Relaxed structures: Ti3FeRh2

Films of Ti3FeRh2 with (110) faces were cut to different thicknesses. Each has the bulk's composition, and bare surfaces. The in-plane lattice was held at the bulk's, and all atoms relaxed.

Ti3FeRh2 (P4/mmm), relaxed in r2SCAN+rVV10:
{"group": "P4/mmm", "cell": {"a": 2.931, "c": 9.735}, "sites": [["Fe", "1d", 0.5, 0.5, 0.5], ["Rh", "2h", 0.5, 0.5, 0.181], ["Ti", "1a", 0, 0, 0], ["Ti", "2g", 0, 0, 0.3477]]}

The (110) surface of Ti3FeRh2 (P4/mmm), 4.1 Å film, relaxed in r2SCAN:
12
Lattice="9.7664 0 0 0 4.1556 0 0 0 15.0617" pbc="T T F"
Ti 0 2.078 6.428
Ti 3.418 2.078 6.484
Ti 6.348 2.078 6.484
Rh 1.573 0 6.612
Rh 8.194 0 6.612
Fe 4.883 0 6.724
Fe 4.883 2.078 8.338
Rh 1.573 2.078 8.449
Rh 8.194 2.078 8.449
Ti 0 0 8.634
Ti 3.418 0 8.578
Ti 6.348 0 8.578

The (110) surface of Ti3FeRh2 (P4/mmm), 4.1 Å film, relaxed in PBEsol:
12
Lattice="9.7158 0 0 0 4.1233 0 0 0 15.0617" pbc="T T F"
Ti 0 2.062 6.429
Ti 3.391 2.062 6.491
Ti 6.325 2.062 6.491
Rh 1.576 0 6.624
Rh 8.14 0 6.624
Fe 4.858 0 6.731
Fe 4.858 2.062 8.33
Rh 1.576 2.062 8.438
Rh 8.14 2.062 8.438
Ti 0 0 8.633
Ti 3.391 0 8.571
Ti 6.325 0 8.571

The (110) surface of Ti3FeRh2 (P4/mmm), 4.1 Å film, relaxed in r2SCAN+rVV10:
12
Lattice="9.7358 0 0 0 4.1447 0 0 0 15.0617" pbc="T T F"
Ti 0 2.072 6.423
Ti 3.404 2.072 6.478
Ti 6.331 2.072 6.478
Rh 1.572 0 6.614
Rh 8.163 0 6.614
Fe 4.868 0 6.724
Fe 4.868 2.072 8.338
Rh 1.572 2.072 8.448
Rh 8.163 2.072 8.448
Ti 0 0 8.638
Ti 3.404 0 8.584
Ti 6.331 0 8.584

The (110) surface of Ti3FeRh2 (P4/mmm), 6.2 Å film, relaxed in r2SCAN:
18
Lattice="9.7664 0 0 0 4.1556 0 0 0 17.1234" pbc="T T F"
Ti 0 2.078 6.395
Ti 3.431 2.078 6.406
Ti 6.335 2.078 6.406
Rh 1.588 0 6.588
Rh 8.179 0 6.588
Fe 4.883 0 6.689
Ti 0 0 8.562
Ti 3.4 0 8.562
Ti 6.367 0 8.562
Rh 1.75 2.078 8.562
Fe 4.883 2.078 8.562
Rh 8.016 2.078 8.562
Fe 4.883 0 10.435
Rh 1.588 0 10.536
Rh 8.179 0 10.536
Ti 0 2.078 10.728
Ti 3.431 2.078 10.717
Ti 6.335 2.078 10.717

The (110) surface of Ti3FeRh2 (P4/mmm), 6.2 Å film, relaxed in PBEsol:
18
Lattice="9.7158 0 0 0 4.1233 0 0 0 17.1234" pbc="T T F"
Ti 0 2.062 6.394
Ti 3.408 2.062 6.434
Ti 6.308 2.062 6.434
Rh 1.593 0 6.604
Rh 8.123 0 6.604
Fe 4.858 0 6.697
Ti 0 0 8.562
Ti 3.383 0 8.562
Ti 6.333 0 8.562
Rh 1.699 2.062 8.562
Fe 4.858 2.062 8.562
Rh 8.017 2.062 8.562
Fe 4.858 0 10.427
Rh 1.593 0 10.52
Rh 8.123 0 10.52
Ti 0 2.062 10.73
Ti 3.408 2.062 10.689
Ti 6.308 2.062 10.689

The (110) surface of Ti3FeRh2 (P4/mmm), 6.2 Å film, relaxed in r2SCAN+rVV10:
18
Lattice="9.7358 0 0 0 4.1447 0 0 0 17.1234" pbc="T T F"
Ti 0 2.072 6.385
Ti 3.416 2.072 6.404
Ti 6.32 2.072 6.404
Rh 1.589 0 6.591
Rh 8.147 0 6.591
Fe 4.868 0 6.69
Ti 0 0 8.562
Ti 3.387 0 8.562
Ti 6.349 0 8.562
Rh 1.73 2.072 8.562
Fe 4.868 2.072 8.562
Rh 8.006 2.072 8.562
Fe 4.868 0 10.434
Rh 1.589 0 10.532
Rh 8.147 0 10.532
Ti 0 2.072 10.738
Ti 3.416 2.072 10.719
Ti 6.32 2.072 10.719

The (110) surface of Ti3FeRh2 (P4/mmm), 8.2 Å film, relaxed in r2SCAN:
24
Lattice="9.7664 0 0 0 4.1556 0 0 0 19.185" pbc="T T F"
Ti 0 2.078 6.296
Ti 3.418 2.078 6.374
Ti 6.349 2.078 6.374
Rh 1.599 0 6.589
Rh 8.167 0 6.589
Fe 4.883 0 6.692
Ti 0 0 8.512
Ti 3.39 0 8.511
Ti 6.376 0 8.511
Rh 1.698 2.078 8.547
Fe 4.883 2.078 8.53
Rh 8.068 2.078 8.547
Rh 1.698 0 10.638
Rh 8.068 0 10.638
Fe 4.883 0 10.655
Ti 0 2.078 10.673
Ti 3.39 2.078 10.674
Ti 6.376 2.078 10.674
Fe 4.883 2.078 12.493
Rh 1.599 2.078 12.596
Rh 8.167 2.078 12.596
Ti 3.418 0 12.811
Ti 6.349 0 12.811
Ti 0 0 12.889

The (110) surface of Ti3FeRh2 (P4/mmm), 8.2 Å film, relaxed in PBEsol:
24
Lattice="9.7158 0 0 0 4.1233 0 0 0 19.185" pbc="T T F"
Ti 0 2.062 6.328
Ti 3.391 2.062 6.41
Ti 6.324 2.062 6.41
Rh 1.602 0 6.608
Rh 8.114 0 6.608
Fe 4.858 0 6.706
Ti 0 0 8.524
Ti 3.379 0 8.526
Ti 6.337 0 8.526
Fe 4.858 2.062 8.537
Rh 1.683 2.062 8.551
Rh 8.033 2.062 8.551
Rh 1.683 0 10.634
Fe 4.858 0 10.648
Rh 8.033 0 10.634
Ti 0 2.062 10.661
Ti 3.379 2.062 10.659
Ti 6.337 2.062 10.659
Fe 4.858 2.062 12.479
Rh 1.602 2.062 12.577
Rh 8.114 2.062 12.577
Ti 3.391 0 12.775
Ti 6.324 0 12.775
Ti 0 0 12.857

The (110) surface of Ti3FeRh2 (P4/mmm), 8.2 Å film, relaxed in r2SCAN+rVV10:
24
Lattice="9.7358 0 0 0 4.1447 0 0 0 19.185" pbc="T T F"
Ti 0 2.072 6.289
Ti 3.402 2.072 6.373
Ti 6.333 2.072 6.373
Rh 1.597 0 6.593
Rh 8.138 0 6.593
Fe 4.868 0 6.696
Ti 0 0 8.513
Ti 3.379 0 8.514
Ti 6.357 0 8.514
Rh 1.686 2.072 8.549
Fe 4.868 2.072 8.535
Rh 8.05 2.072 8.549
Rh 1.686 0 10.636
Rh 8.05 0 10.636
Fe 4.868 0 10.65
Ti 0 2.072 10.672
Ti 3.379 2.072 10.671
Ti 6.357 2.072 10.671
Fe 4.868 2.072 12.489
Rh 1.597 2.072 12.592
Rh 8.138 2.072 12.592
Ti 3.402 0 12.812
Ti 6.333 0 12.812
Ti 0 0 12.896
